Orthorhombic Fe4Co3Ni from first principles

The starting structure is that of CoFe (Pm-3m), with 1/4 of the Co replaced by Ni in one ordered arrangement.

VASP relaxed the cell in PBEsol, with PBE PAW potentials (Fe, Co, Ni), a 450 eV cutoff, Gaussian smearing of 0.1 eV.

Computing times, on virtual CPUs of a shared server
Method | k-points | One run
PBEsol (VASP) | 8×8×13 | 4.1 min on 6 CPUs
One run is the wall time to compute the 8-atom cell from scratch, at fixed geometry with those k-points, plus any analysis of its bands, orbitals and charges, which differs between methods.

The density of states is a broadened average over interpolated bands, and can be 20% or more from the value at the Fermi level itself. Bulk Fe4Co3Ni was computed with parallel spins. At its relaxed geometry under PBEsol, one antiparallel start ends about 420 meV per magnetic atom higher, and no other order was tried.

Method | Formation energy (eV/atom) | Spin moment per atom (μB) | Volume per atom (Å³) | Density of states at E_F (states/eV per atom)
PBEsol | 0.010 | 2.09 | 10.97 | 1.02

It has no band gap in PBEsol. The machine-learned potential SevenNet-l3i5 has no result, as it relaxes the parent to another structure.

The crystal is orthorhombic (Cmmm). Its primitive cell in POSCAR format:
Fe4Co3Ni
1.0
2.7893 -5.5225 0
2.7893 5.5225 0
0 0 2.8479
Fe Co Ni
4 3 1
Direct
0.8728 0.6215 0
0.6215 0.8728 0
0.3785 0.1272 0
0.1272 0.3785 0
0.5 0.5 0.5
0.2477 0.7523 0.5
0.7523 0.2477 0.5
0 0 0.5